Relaxed structures: NbWS3Se

The amount of Br in NbWS3Se was varied, by putting it in place of one S atom (site 3 of 3) in cells of 24 and 12 atoms. In each cell the atoms and the lattice relaxed.

Br substituting for S (site 3 of 3) in NbWS3Se (P3m1), 8.33% Br, relaxed in PBE+D3(BJ) (VASP):
{"group": "P3m1", "cell": {"a": 6.524, "c": 12.094}, "sites": [["Br", "1c", "2/3", "1/3", 0.6012], ["Nb", "1c", "2/3", "1/3", 0.2503], ["Nb", "3d", 0.1649, 0.3299, 0.2503], ["S", "1a", 0, 0, 0.1188], ["S", "1a", 0, 0, 0.3819], ["S", "3d", 0.0005, 0.5003, 0.1205], ["S", "3d", 0.0014, 0.5007, 0.3799], ["S", "3d", 0.1663, 0.3325, 0.6199], ["Se", "1c", "2/3", "1/3", 0.8841], ["Se", "3d", 0.1675, 0.335, 0.8889], ["W", "1a", 0, 0, 0.7468], ["W", "3d", 0.006, 0.503, 0.7461]]}

Br substituting for S (site 3 of 3) in NbWS3Se (P3m1), 16.7% Br, relaxed in PBE+D3(BJ) (VASP):
12
Lattice="1.6325 -2.8276 0 -3.2651 0 0 0 0 -24.3922" pbc="T T T"
Se 0 0 -22.942
W 0 -1.885 -21.236
S 0 0 -19.723
S 0 -1.885 -16.872
Nb 0 0 -15.301
S 0 -1.885 -13.721
Se 0 0 -10.934
W 0 -1.885 -9.249
Br 0 0 -7.367
S 0 -1.885 -4.579
Nb 0 0 -3.003
S 0 -1.885 -1.427
